Relaxed structures: TaRhAl2

Films of TaRhAl2 with (110) faces were cut to different thicknesses. Each has the bulk's composition, and bare surfaces. Indices refer to the conventional cell of the ordered crystal (P4/mmm). The in-plane lattice was held at the bulk's, and all atoms relaxed.

TaRhAl2 (P4/mmm), relaxed in r2SCAN:
{"group": "P4/mmm", "cell": {"a": 2.927, "c": 6.927}, "sites": [["Al", "2h", 0.5, 0.5, 0.2839], ["Rh", "1b", 0, 0, 0.5], ["Ta", "1a", 0, 0, 0]]}

TaRhAl2 (P4/mmm), relaxed in PBEsol:
{"group": "P4/mmm", "cell": {"a": 2.916, "c": 6.923}, "sites": [["Al", "2h", 0.5, 0.5, 0.283], ["Rh", "1b", 0, 0, 0.5], ["Ta", "1a", 0, 0, 0]]}

TaRhAl2 (P4/mmm), relaxed in r2SCAN+SOC:
{"group": "P4/mmm", "cell": {"a": 2.928, "c": 6.921}, "sites": [["Al", "2h", 0.5, 0.5, 0.2836], ["Rh", "1b", 0, 0, 0.5], ["Ta", "1a", 0, 0, 0]]}

The (110) surface of TaRhAl2 (P4/mmm), 4.1 Å film, relaxed in r2SCAN:
8
Lattice="6.9266 0 0 0 4.14 0 0 0 15.0664" pbc="T T F"
Rh 3.463 2.07 6.447
Al 2.048 0 6.522
Al 4.879 0 6.522
Ta 0 2.07 6.663
Ta 0 0 8.403
Al 2.048 2.07 8.545
Al 4.879 2.07 8.545
Rh 3.463 0 8.619

The (110) surface of TaRhAl2 (P4/mmm), 4.1 Å film, relaxed in PBEsol:
8
Lattice="6.9236 0 0 0 4.1232 0 0 0 15.0664" pbc="T T F"
Al 2.038 0 6.509
Al 4.886 0 6.509
Rh 3.462 2.062 6.46
Ta 0 2.062 6.666
Ta 0 0 8.401
Rh 3.462 0 8.606
Al 2.038 2.062 8.557
Al 4.886 2.062 8.557

The (110) surface of TaRhAl2 (P4/mmm), 4.1 Å film, relaxed in r2SCAN+SOC:
8
Lattice="6.9213 0 0 0 4.1406 0 0 0 15.0664" pbc="T T F"
Rh 3.461 2.07 6.449
Al 2.042 0 6.521
Al 4.879 0 6.521
Ta 0 2.07 6.661
Ta 0 0 8.406
Al 2.042 2.07 8.546
Al 4.879 2.07 8.546
Rh 3.461 0 8.618

The (110) surface of TaRhAl2 (P4/mmm), 8.3 Å film, relaxed in r2SCAN:
16
Lattice="6.9266 0 0 0 4.14 0 0 0 19.1993" pbc="T T F"
Al 1.995 0 6.455
Al 4.931 0 6.455
Rh 3.463 2.07 6.486
Ta 0 2.07 6.688
Ta 0 0 8.541
Al 2.009 2.07 8.549
Al 4.918 2.07 8.549
Rh 3.463 0 8.57
Rh 3.463 2.07 10.629
Al 2.009 0 10.65
Al 4.918 0 10.65
Ta 0 2.07 10.658
Ta 0 0 12.512
Rh 3.463 0 12.713
Al 1.995 2.07 12.745
Al 4.931 2.07 12.745

The (110) surface of TaRhAl2 (P4/mmm), 8.3 Å film, relaxed in PBEsol:
16
Lattice="6.9236 0 0 0 4.1232 0 0 0 19.1993" pbc="T T F"
Al 1.988 0 6.454
Al 4.935 0 6.454
Rh 3.462 2.062 6.507
Ta 0 2.062 6.698
Ta 0 0 8.538
Rh 3.462 0 8.574
Al 2 2.062 8.558
Al 4.924 2.062 8.558
Al 2 0 10.642
Al 4.924 0 10.642
Rh 3.462 2.062 10.625
Ta 0 2.062 10.661
Ta 0 0 12.501
Rh 3.462 0 12.692
Al 1.988 2.062 12.746
Al 4.935 2.062 12.746

The (110) surface of TaRhAl2 (P4/mmm), 8.3 Å film, relaxed in r2SCAN+SOC:
16
Lattice="6.9213 0 0 0 4.1406 0 0 0 19.1993" pbc="T T F"
Al 1.993 0 6.454
Al 4.928 0 6.454
Rh 3.461 2.07 6.487
Ta 0 2.07 6.683
Ta 0 0 8.54
Al 2.005 2.07 8.548
Al 4.917 2.07 8.548
Rh 3.461 0 8.571
Rh 3.461 2.07 10.628
Al 2.005 0 10.651
Al 4.917 0 10.651
Ta 0 2.07 10.659
Ta 0 0 12.517
Rh 3.461 0 12.713
Al 1.993 2.07 12.746
Al 4.928 2.07 12.746

The (110) surface of TaRhAl2 (P4/mmm), 12.4 Å film, relaxed in r2SCAN:
24
Lattice="6.9266 0 0 0 4.14 0 0 0 23.3321" pbc="T T F"
Al 1.995 0 6.442
Al 4.932 0 6.442
Rh 3.463 2.07 6.495
Ta 0 2.07 6.664
Ta 0 0 8.544
Al 1.998 2.07 8.542
Al 4.929 2.07 8.542
Rh 3.463 0 8.579
Al 1.968 0 10.627
Al 4.959 0 10.627
Rh 3.463 2.07 10.637
Ta 0 2.07 10.651
Ta 0 0 12.681
Rh 3.463 0 12.695
Al 1.968 2.07 12.705
Al 4.959 2.07 12.705
Al 1.998 0 14.79
Al 4.929 0 14.79
Ta 0 2.07 14.788
Rh 3.463 2.07 14.754
Ta 0 0 16.668
Rh 3.463 0 16.837
Al 1.995 2.07 16.89
Al 4.932 2.07 16.89

The (110) surface of TaRhAl2 (P4/mmm), 12.4 Å film, relaxed in PBEsol:
24
Lattice="6.9236 0 0 0 4.1232 0 0 0 23.3321" pbc="T T F"
Al 1.99 0 6.448
Al 4.934 0 6.448
Rh 3.462 2.062 6.522
Ta 0 2.062 6.684
Ta 0 0 8.55
Rh 3.462 0 8.591
Al 1.992 2.062 8.556
Al 4.932 2.062 8.556
Al 1.96 0 10.629
Al 4.964 0 10.629
Rh 3.462 2.062 10.643
Ta 0 2.062 10.657
Ta 0 0 12.675
Rh 3.462 0 12.689
Al 1.96 2.062 12.703
Al 4.964 2.062 12.703
Rh 3.462 2.062 14.741
Al 1.992 0 14.776
Al 4.932 0 14.776
Ta 0 2.062 14.782
Ta 0 0 16.648
Rh 3.462 0 16.81
Al 1.99 2.062 16.885
Al 4.934 2.062 16.885

The (110) surface of TaRhAl2 (P4/mmm), 12.4 Å film, relaxed in r2SCAN+SOC:
24
Lattice="6.9213 0 0 0 4.1406 0 0 0 23.3321" pbc="T T F"
Al 1.993 0 6.442
Al 4.928 0 6.442
Rh 3.461 2.07 6.496
Ta 0 2.07 6.661
Ta 0 0 8.542
Al 1.994 2.07 8.542
Al 4.927 2.07 8.542
Rh 3.461 0 8.58
Al 1.964 0 10.627
Al 4.957 0 10.627
Rh 3.461 2.07 10.637
Ta 0 2.07 10.65
Ta 0 0 12.682
Rh 3.461 0 12.695
Al 1.964 2.07 12.705
Al 4.957 2.07 12.705
Al 1.994 0 14.79
Al 4.927 0 14.79
Ta 0 2.07 14.79
Rh 3.461 2.07 14.753
Ta 0 0 16.672
Rh 3.461 0 16.836
Al 1.993 2.07 16.89
Al 4.928 2.07 16.89

The (110) surface of TaRhAl2 (P4/mmm), 16.5 Å film, relaxed in r2SCAN:
32
Lattice="6.9266 0 0 0 4.14 0 0 0 27.4649" pbc="T T F"
Al 1.991 0 6.448
Al 4.936 0 6.448
Rh 3.463 2.07 6.494
Ta 0 2.07 6.667
Ta 0 0 8.545
Al 1.996 2.07 8.542
Al 4.93 2.07 8.542
Rh 3.463 0 8.581
Al 1.967 0 10.626
Al 4.96 0 10.626
Ta 0 2.07 10.64
Rh 3.463 2.07 10.642
Ta 0 0 12.69
Rh 3.463 0 12.703
Al 1.961 2.07 12.7
Al 4.965 2.07 12.7
Al 1.961 0 14.765
Al 4.965 0 14.765
Ta 0 2.07 14.775
Rh 3.463 2.07 14.762
Ta 0 0 16.825
Rh 3.463 0 16.823
Al 1.967 2.07 16.838
Al 4.96 2.07 16.838
Al 1.996 0 18.923
Al 4.93 0 18.923
Ta 0 2.07 18.92
Rh 3.463 2.07 18.884
Ta 0 0 20.798
Rh 3.463 0 20.971
Al 1.991 2.07 21.017
Al 4.936 2.07 21.017

The (110) surface of TaRhAl2 (P4/mmm), 16.5 Å film, relaxed in PBEsol:
32
Lattice="6.9236 0 0 0 4.1232 0 0 0 27.4649" pbc="T T F"
Al 1.988 0 6.459
Al 4.936 0 6.459
Rh 3.462 2.062 6.531
Ta 0 2.062 6.696
Ta 0 0 8.562
Rh 3.462 0 8.604
Al 1.992 2.062 8.566
Al 4.932 2.062 8.566
Al 1.96 0 10.638
Al 4.964 0 10.638
Ta 0 2.062 10.652
Rh 3.462 2.062 10.657
Ta 0 0 12.692
Rh 3.462 0 12.707
Al 1.954 2.062 12.703
Al 4.969 2.062 12.703
Al 1.954 0 14.762
Al 4.969 0 14.762
Ta 0 2.062 14.773
Rh 3.462 2.062 14.758
Ta 0 0 16.813
Rh 3.462 0 16.808
Al 1.96 2.062 16.827
Al 4.964 2.062 16.827
Al 1.992 0 18.899
Al 4.932 0 18.899
Ta 0 2.062 18.903
Rh 3.462 2.062 18.861
Ta 0 0 20.769
Rh 3.462 0 20.934
Al 1.988 2.062 21.006
Al 4.936 2.062 21.006

The (110) surface of TaRhAl2 (P4/mmm), 16.5 Å film, relaxed in r2SCAN+SOC:
32
Lattice="6.9213 0 0 0 4.1406 0 0 0 27.4649" pbc="T T F"
Al 1.99 0 6.446
Al 4.931 0 6.446
Rh 3.461 2.07 6.493
Ta 0 2.07 6.66
Ta 0 0 8.542
Al 1.993 2.07 8.54
Al 4.929 2.07 8.54
Rh 3.461 0 8.581
Al 1.963 0 10.626
Al 4.958 0 10.626
Ta 0 2.07 10.638
Rh 3.461 2.07 10.641
Ta 0 0 12.69
Rh 3.461 0 12.702
Al 1.958 2.07 12.7
Al 4.963 2.07 12.7
Al 1.958 0 14.765
Al 4.963 0 14.765
Ta 0 2.07 14.775
Rh 3.461 2.07 14.763
Ta 0 0 16.826
Rh 3.461 0 16.824
Al 1.963 2.07 16.839
Al 4.958 2.07 16.839
Al 1.993 0 18.924
Al 4.929 0 18.924
Ta 0 2.07 18.923
Rh 3.461 2.07 18.884
Ta 0 0 20.804
Rh 3.461 0 20.972
Al 1.99 2.07 21.019
Al 4.931 2.07 21.019
